Relaxed structures: YCuO2

In YCuO2, one O atom in 14 was replaced by Si or Ge. All runs used one cell of 28 atoms, in which the atoms and the lattice relaxed.

Si substituting for O in YCuO2 (R-3m), 1 in 14, spin-polarized, relaxed in HSE06:
{"group": "R3", "cell": {"a": 9.359, "c": 17.553}, "sites": [["Cu", "3a", 0, 0, 0.0338], ["Cu", "9b", 0.0657, 0.2629, 0.7408], ["Cu", "9b", 0.1442, 0.7313, 0.0765], ["O", "3a", 0, 0, 0.9324], ["O", "9b", 0.0462, 0.2557, 0.8449], ["O", "9b", 0.0685, 0.2442, 0.6361], ["O", "9b", 0.138, 0.7174, 0.9712], ["O", "9b", 0.1556, 0.7271, 0.1818], ["Si", "3a", 0, 0, 0.1512], ["Y", "3a", 0, 0, 0.5745], ["Y", "9b", 0.0497, 0.2528, 0.2585], ["Y", "9b", 0.1343, 0.7087, 0.5596]]}

Si substituting for O in YCuO2 (R-3m), 1 in 14, spin-polarized, relaxed in PBEsol:
{"group": "R3", "cell": {"a": 9.252, "c": 17.325}, "sites": [["Cu", "3a", 0, 0, 0.0327], ["Cu", "9b", 0.0406, 0.4584, 0.4071], ["Cu", "9b", 0.1382, 0.7492, 0.077], ["O", "3a", 0, 0, 0.9299], ["O", "9b", 0.0479, 0.2621, 0.8443], ["O", "9b", 0.0759, 0.2481, 0.6365], ["O", "9b", 0.1338, 0.7189, 0.9719], ["O", "9b", 0.1601, 0.7339, 0.1818], ["Si", "3a", 0, 0, 0.1512], ["Y", "3a", 0, 0, 0.5752], ["Y", "9b", 0.0499, 0.2532, 0.263], ["Y", "9b", 0.1337, 0.709, 0.5553]]}

Si substituting for O in YCuO2 (R-3m), 1 in 14, spin-polarized, relaxed in r2SCAN:
{"group": "R3", "cell": {"a": 9.355, "c": 17.441}, "sites": [["Cu", "3a", 0, 0, 0.6054], ["Cu", "9b", 0.0655, 0.4673, 0.9787], ["Cu", "9b", 0.1439, 0.7344, 0.6481], ["O", "3a", 0, 0, 0.5035], ["O", "9b", 0.0461, 0.2579, 0.4159], ["O", "9b", 0.072, 0.2456, 0.2077], ["O", "9b", 0.1357, 0.718, 0.543], ["O", "9b", 0.1577, 0.73, 0.753], ["Si", "3a", 0, 0, 0.7231], ["Y", "3a", 0, 0, 0.1462], ["Y", "9b", 0.0498, 0.2526, 0.8321], ["Y", "9b", 0.1341, 0.7087, 0.1289]]}

Si substituting for O in YCuO2 (R-3m), 1 in 14, spin-polarized, relaxed in r2SCAN+rVV10:
{"group": "R3", "cell": {"a": 9.313, "c": 17.412}, "sites": [["Cu", "3a", 0, 0, 0.3947], ["Cu", "9b", 0.0697, 0.8099, 0.0185], ["Cu", "9b", 0.1337, 0.3968, 0.3547], ["O", "3a", 0, 0, 0.4967], ["O", "9b", 0.0517, 0.8014, 0.1235], ["O", "9b", 0.0649, 0.8254, 0.9137], ["O", "9b", 0.1205, 0.4077, 0.2509], ["O", "9b", 0.1607, 0.4204, 0.4589], ["Si", "3a", 0, 0, 0.2769], ["Y", "3a", 0, 0, 0.8537], ["Y", "9b", 0.042, 0.8006, 0.5387], ["Y", "9b", 0.1305, 0.4139, 0.8337]]}
